Relaxed structures: Ta4Rh5

The outermost plane of Rh on both faces of a (100) film of Ta4Rh5 was replaced by Co, Cu or Ru. The film has 18 atoms in its cell. They relaxed, at the in-plane lattice that an earlier step gave it.

A (100) film of Ta4Rh5, about 8 Å thick ({110} on the underlying cubic axes), relaxed in PBEsol:
18
Lattice="3.903 0 0 0 8.3896 0 0 0 20.3221" pbc="T T F"
Ta 0 0 6.567
Rh 0 2.497 6.766
Rh 0 5.893 6.766
Rh 1.951 4.195 7.988
Ta 1.951 1.491 8.086
Ta 1.951 6.899 8.086
Rh 0 2.775 9.427
Rh 0 5.615 9.427
Ta 0 0 9.77
Ta 1.951 4.195 10.552
Rh 1.951 1.42 10.895
Rh 1.951 6.97 10.895
Ta 0 2.704 12.236
Ta 0 5.686 12.236
Rh 0 0 12.334
Rh 1.951 1.698 13.556
Rh 1.951 6.691 13.556
Ta 1.951 4.195 13.755

A (100) film of Ta4Rh5, about 8 Å thick ({110} on the underlying cubic axes), relaxed in r2SCAN:
18
Lattice="3.903 0 0 0 8.3896 0 0 0 20.3221" pbc="T T F"
Ta 0 0 6.513
Rh 0 2.477 6.714
Rh 0 5.913 6.714
Rh 1.951 4.195 7.968
Ta 1.951 1.479 8.068
Ta 1.951 6.911 8.068
Rh 0 2.758 9.404
Rh 0 5.632 9.404
Ta 0 0 9.792
Ta 1.951 4.195 10.531
Rh 1.951 1.437 10.919
Rh 1.951 6.953 10.919
Ta 0 2.716 12.254
Ta 0 5.674 12.254
Rh 0 0 12.354
Rh 1.951 1.718 13.608
Rh 1.951 6.671 13.608
Ta 1.951 4.195 13.81

A (100) film of Ta4Rh5, about 8 Å thick ({110} on the underlying cubic axes), with Co for the outermost Rh, spin-polarized, relaxed in PBEsol:
18
Lattice="3.903 0 0 0 8.3896 0 0 0 20.1896" pbc="T T F"
Ta 0 0 6.59
Co 0 2.412 6.859
Co 0 5.977 6.859
Rh 1.951 4.195 7.89
Ta 1.951 1.505 8.024
Ta 1.951 6.885 8.024
Rh 0 2.79 9.365
Rh 0 5.6 9.365
Ta 0 0 9.71
Ta 1.951 4.195 10.479
Rh 1.951 1.405 10.825
Rh 1.951 6.985 10.825
Ta 0 2.69 12.166
Ta 0 5.7 12.166
Rh 0 0 12.3
Co 1.951 1.782 13.331
Co 1.951 6.607 13.331
Ta 1.951 4.195 13.599

A (100) film of Ta4Rh5, about 8 Å thick ({110} on the underlying cubic axes), with Co for the outermost Rh, spin-polarized, relaxed in r2SCAN (doubtful):
18
Lattice="3.903 0 0 0 8.3896 0 0 0 20.1896" pbc="T T F"
Ta 0 0 6.78
Co 0 2.828 6.776
Co 0 5.561 6.776
Rh 1.951 4.195 7.873
Ta 1.951 1.571 7.979
Ta 1.951 6.819 7.979
Rh 0 2.828 9.43
Rh 0 5.561 9.43
Ta 0 0 9.648
Ta 1.951 4.195 10.542
Rh 1.951 1.366 10.76
Rh 1.951 7.023 10.76
Ta 0 2.624 12.21
Ta 0 5.766 12.21
Rh 0 0 12.316
Co 1.951 1.366 13.414
Ta 1.951 4.195 13.409
Co 1.951 7.023 13.414

A (100) film of Ta4Rh5, about 8 Å thick ({110} on the underlying cubic axes), with Cu for the outermost Rh, relaxed in PBEsol:
18
Lattice="3.903 0 0 0 8.3896 0 0 0 20.1896" pbc="T T F"
Cu 0 2.902 6.797
Cu 0 5.488 6.797
Ta 0 0 6.86
Rh 1.951 4.195 7.937
Ta 1.951 1.572 7.989
Ta 1.951 6.818 7.989
Rh 0 2.84 9.462
Rh 0 5.55 9.462
Ta 0 0 9.637
Ta 1.951 4.195 10.552
Rh 1.951 1.355 10.728
Rh 1.951 7.035 10.728
Ta 0 2.623 12.201
Ta 0 5.767 12.201
Rh 0 0 12.253
Ta 1.951 4.195 13.33
Cu 1.951 1.293 13.393
Cu 1.951 7.097 13.393

A (100) film of Ta4Rh5, about 8 Å thick ({110} on the underlying cubic axes), with Cu for the outermost Rh, relaxed in r2SCAN:
18
Lattice="3.903 0 0 0 8.3896 0 0 0 20.1896" pbc="T T F"
Ta 0 0 6.831
Cu 0 2.9 6.759
Cu 0 5.489 6.759
Rh 1.951 4.195 7.915
Ta 1.951 1.573 7.97
Ta 1.951 6.817 7.97
Rh 0 2.837 9.452
Rh 0 5.553 9.452
Ta 0 0 9.641
Ta 1.951 4.195 10.548
Rh 1.951 1.358 10.737
Rh 1.951 7.032 10.737
Ta 0 2.622 12.22
Ta 0 5.768 12.22
Rh 0 0 12.274
Cu 1.951 1.295 13.43
Ta 1.951 4.195 13.359
Cu 1.951 7.095 13.43

A (100) film of Ta4Rh5, about 8 Å thick ({110} on the underlying cubic axes), with Ru for the outermost Rh, relaxed in PBEsol:
18
Lattice="3.903 0 0 0 8.3896 0 0 0 20.1896" pbc="T T F"
Ta 0 0 6.52
Ru 0 2.482 6.716
Ru 0 5.908 6.716
Rh 1.951 4.195 7.942
Ta 1.951 1.517 7.998
Ta 1.951 6.873 7.998
Rh 0 2.779 9.381
Rh 0 5.611 9.381
Ta 0 0 9.681
Ta 1.951 4.195 10.509
Rh 1.951 1.416 10.809
Rh 1.951 6.974 10.809
Rh 0 0 12.248
Ta 0 2.678 12.191
Ta 0 5.712 12.191
Ru 1.951 1.713 13.473
Ru 1.951 6.677 13.473
Ta 1.951 4.195 13.67

A (100) film of Ta4Rh5, about 8 Å thick ({110} on the underlying cubic axes), with Ru for the outermost Rh, relaxed in r2SCAN:
18
Lattice="3.903 0 0 0 8.3896 0 0 0 20.1896" pbc="T T F"
Ta 0 0 6.478
Ru 0 2.472 6.671
Ru 0 5.918 6.671
Rh 1.951 4.195 7.924
Ta 1.951 1.509 7.975
Ta 1.951 6.881 7.975
Rh 0 2.766 9.359
Rh 0 5.624 9.359
Ta 0 0 9.697
Ta 1.951 4.195 10.493
Rh 1.951 1.429 10.831
Rh 1.951 6.96 10.831
Ta 0 2.686 12.215
Ta 0 5.704 12.215
Rh 0 0 12.265
Ru 1.951 1.723 13.519
Ru 1.951 6.667 13.519
Ta 1.951 4.195 13.711
